Relaxed structures: Si

Films of Si with (0001) faces were cut to different thicknesses. Hydrogen caps every broken bond. The in-plane lattice was held at the bulk's, and all atoms relaxed.

The (0001) surface of Si (P63/mmc), 6.3 Å film, hydrogen-capped, relaxed in PBEsol (VASP):
6
Lattice="3.8271 0 0 -1.9136 3.3144 0 0 0 19.8953" pbc="T T F"
H 0 2.21 6.491
Si 0 2.21 7.997
Si 1.914 1.105 8.766
Si 1.914 1.105 11.129
Si 0 2.21 11.898
H 0 2.21 13.405

The (0001) surface of Si (P63/mmc), 12.6 Å film, hydrogen-capped, relaxed in PBEsol (VASP):
10
Lattice="3.8271 0 0 -1.9136 3.3144 0 0 0 26.2147" pbc="T T F"
H 0 2.21 6.488
Si 0 2.21 7.995
Si 1.914 1.105 8.764
Si 1.914 1.105 11.128
Si 0 2.21 11.925
Si 0 2.21 14.289
Si 1.914 1.105 15.087
Si 1.914 1.105 17.451
Si 0 2.21 18.22
H 0 2.21 19.727

The (0001) surface of Si (P63/mmc), 15.8 Å film, hydrogen-capped, relaxed in PBEsol (VASP):
12
Lattice="3.8271 0 0 -1.9136 3.3144 0 0 0 29.3743" pbc="T T F"
H 0 2.21 6.486
Si 0 2.21 7.994
Si 1.914 1.105 8.763
Si 1.914 1.105 11.127
Si 0 2.21 11.924
Si 0 2.21 14.289
Si 1.914 1.105 15.085
Si 1.914 1.105 17.45
Si 0 2.21 18.248
Si 0 2.21 20.612
Si 1.914 1.105 21.381
H 1.914 1.105 22.888
